Crystal record: Sr2ZrTiO6 (Amm2)

The starting structure is that of BaTiO3 (R3m), with Ba replaced by Sr and half of the Ti replaced by Zr in one ordered arrangement.

VASP relaxed the cell in PBEsol, with PBE PAW potentials (O, Ti_sv, Sr_sv, Zr_sv), a 520 eV cutoff, Gaussian smearing of 0.1 eV. That geometry also served for r2SCAN (VASP). A copy was also relaxed with the machine-learned potential MACE-MPA-0.

Computing times, on virtual CPUs of a shared server
Method | k-points | One run
PBEsol (VASP) | 8×8×4 | 2.6 min on 2 CPUs
r2SCAN (VASP) | 8×8×4 | 6 min on 2 CPUs
MACE-MPA-0 | n/a | under 1 s on 1 CPU
One run is the wall time to compute the 10-atom cell from scratch, at fixed geometry with those k-points, plus any analysis of its bands, orbitals and charges, which differs between methods.

A machine-learned potential finds that this structure, once disturbed, distorts and gains at least 23 meV per atom.

data_Sr2ZrTiO6
_symmetry_space_group_name_H-M 'Amm2'
_symmetry_Int_Tables_number 38
_cell_length_a 7.941
_cell_length_b 5.729
_cell_length_c 5.792
_cell_angle_alpha 90
_cell_angle_beta 90
_cell_angle_gamma 90
loop_
_atom_site_label
_atom_site_fract_x
_atom_site_fract_y
_atom_site_fract_z
O1 0 0.2606 0.2737
O2 0.2621 0 0.526
O3 0.5 0.2447 0.2636
Ti1 0.5 0 0.4729
Sr1 0.2624 0 0.9766
Zr1 0 0 0.5051

Property | Method and value
Band gap (eV) | PBEsol gives 2.76, r2SCAN gives 3.18
Formation energy (eV/atom) | PBEsol gives −3.309, MACE-MPA-0 gives −3.315
Volume per atom (Å³) | PBEsol gives 13.18, MACE-MPA-0 gives 13.82
Bulk modulus (GPa) | MACE-MPA-0 gives 123

In PBEsol the gap is indirect; the valence edge is mainly O p; the conduction edge is mainly Ti d.

A sample of this composition has been made, with a cell that fits Pm-3m (Rendón-Angeles et al., 2026).

At 0 K, MACE-MPA-0 finds it unstable, with imaginary vibration in a supercell of 40 atoms (down to 154i cm⁻¹).